Relaxed structures: Pb5Se4Te

In Pb5Se4Te, every Pb atom was replaced by Cd, Sn or Hg. Each began in the structure of Pb5Se4Te, and the atoms and the lattice relaxed within its symmetry.

Cd5Se4Te (R-3m), unstable to distortion according to a learned potential, relaxed in PBEsol:
{"group": "R-3m", "cell": {"a": 4.012, "c": 49.909}, "sites": [["Cd", "3a", 0, 0, 0], ["Cd", "6c", 0, 0, 0.2045], ["Cd", "6c", 0, 0, 0.3976], ["Se", "6c", 0, 0, 0.0973], ["Se", "6c", 0, 0, 0.3009], ["Te", "3b", 0, 0, 0.5]]}

Cd5Se4Te (R-3m), unstable to distortion according to a learned potential, relaxed in HISS:
{"group": "R-3m", "cell": {"a": 4.058, "c": 49.89}, "sites": [["Cd", "3a", 0, 0, 0], ["Cd", "6c", 0, 0, 0.2037], ["Cd", "6c", 0, 0, 0.398], ["Se", "6c", 0, 0, 0.0974], ["Se", "6c", 0, 0, 0.3009], ["Te", "3b", 0, 0, 0.5]]}

Cd5Se4Te (R-3m), unstable to distortion according to a learned potential, relaxed in HSE06:
{"group": "R-3m", "cell": {"a": 4.068, "c": 50.157}, "sites": [["Cd", "3a", 0, 0, 0], ["Cd", "6c", 0, 0, 0.204], ["Cd", "6c", 0, 0, 0.3979], ["Se", "6c", 0, 0, 0.0974], ["Se", "6c", 0, 0, 0.3009], ["Te", "3b", 0, 0, 0.5]]}

Sn5Se4Te (R-3m), relaxed in PBEsol:
{"group": "R-3m", "cell": {"a": 4.257, "c": 51.982}, "sites": [["Se", "6c", 0, 0, 0.0975], ["Se", "6c", 0, 0, 0.3008], ["Sn", "3a", 0, 0, 0], ["Sn", "6c", 0, 0, 0.2036], ["Sn", "6c", 0, 0, 0.3983], ["Te", "3b", 0, 0, 0.5]]}

Sn5Se4Te (R-3m), relaxed in HISS:
{"group": "R-3m", "cell": {"a": 4.296, "c": 52.523}, "sites": [["Se", "6c", 0, 0, 0.0977], ["Se", "6c", 0, 0, 0.3007], ["Sn", "3a", 0, 0, 0], ["Sn", "6c", 0, 0, 0.2033], ["Sn", "6c", 0, 0, 0.3984], ["Te", "3b", 0, 0, 0.5]]}

Sn5Se4Te (R-3m), relaxed in HSE06:
{"group": "R-3m", "cell": {"a": 4.303, "c": 52.606}, "sites": [["Se", "6c", 0, 0, 0.0977], ["Se", "6c", 0, 0, 0.3008], ["Sn", "3a", 0, 0, 0], ["Sn", "6c", 0, 0, 0.2034], ["Sn", "6c", 0, 0, 0.3984], ["Te", "3b", 0, 0, 0.5]]}

Hg5Se4Te (R-3m), unstable to distortion according to a learned potential, relaxed in PBEsol:
{"group": "R-3m", "cell": {"a": 4.042, "c": 50.127}, "sites": [["Hg", "3a", 0, 0, 0], ["Hg", "6c", 0, 0, 0.2038], ["Hg", "6c", 0, 0, 0.3978], ["Se", "6c", 0, 0, 0.0979], ["Se", "6c", 0, 0, 0.3007], ["Te", "3b", 0, 0, 0.5]]}

Hg5Se4Te (R-3m), unstable to distortion according to a learned potential, relaxed in HISS:
{"group": "R-3m", "cell": {"a": 4.068, "c": 50.498}, "sites": [["Hg", "3a", 0, 0, 0], ["Hg", "6c", 0, 0, 0.2043], ["Hg", "6c", 0, 0, 0.3974], ["Se", "6c", 0, 0, 0.098], ["Se", "6c", 0, 0, 0.3006], ["Te", "3b", 0, 0, 0.5]]}

Hg5Se4Te (R-3m), unstable to distortion according to a learned potential, relaxed in HSE06:
{"group": "R-3m", "cell": {"a": 4.083, "c": 50.695}, "sites": [["Hg", "3a", 0, 0, 0], ["Hg", "6c", 0, 0, 0.2042], ["Hg", "6c", 0, 0, 0.3975], ["Se", "6c", 0, 0, 0.098], ["Se", "6c", 0, 0, 0.3006], ["Te", "3b", 0, 0, 0.5]]}

Sn5Se4Te (R-3m), held on the lattice of Pb5Se4Te, relaxed in r2SCAN:
{"group": "R-3m", "cell": {"a": 4.419, "c": 54.087}, "sites": [["Se", "6c", 0, 0, 0.0977], ["Se", "6c", 0, 0, 0.3007], ["Sn", "3a", 0, 0, 0], ["Sn", "6c", 0, 0, 0.2033], ["Sn", "6c", 0, 0, 0.3984], ["Te", "3b", 0, 0, 0.5]]}

Sn5Se4Te (R-3m), held on the lattice of Pb5Se4Te, relaxed in PBEsol:
{"group": "R-3m", "cell": {"a": 4.362, "c": 53.409}, "sites": [["Se", "6c", 0, 0, 0.0976], ["Se", "6c", 0, 0, 0.3008], ["Sn", "3a", 0, 0, 0], ["Sn", "6c", 0, 0, 0.2034], ["Sn", "6c", 0, 0, 0.3984], ["Te", "3b", 0, 0, 0.5]]}

Sn5Se4Te (R-3m), held on the lattice of Pb5Se4Te, relaxed in HISS:
{"group": "R-3m", "cell": {"a": 4.398, "c": 53.874}, "sites": [["Se", "6c", 0, 0, 0.0978], ["Se", "6c", 0, 0, 0.3007], ["Sn", "3a", 0, 0, 0], ["Sn", "6c", 0, 0, 0.2032], ["Sn", "6c", 0, 0, 0.3985], ["Te", "3b", 0, 0, 0.5]]}

Sn5Se4Te (R-3m), held on the lattice of Pb5Se4Te, relaxed in HSE06:
{"group": "R-3m", "cell": {"a": 4.412, "c": 54.036}, "sites": [["Se", "6c", 0, 0, 0.0978], ["Se", "6c", 0, 0, 0.3007], ["Sn", "3a", 0, 0, 0], ["Sn", "6c", 0, 0, 0.2033], ["Sn", "6c", 0, 0, 0.3985], ["Te", "3b", 0, 0, 0.5]]}
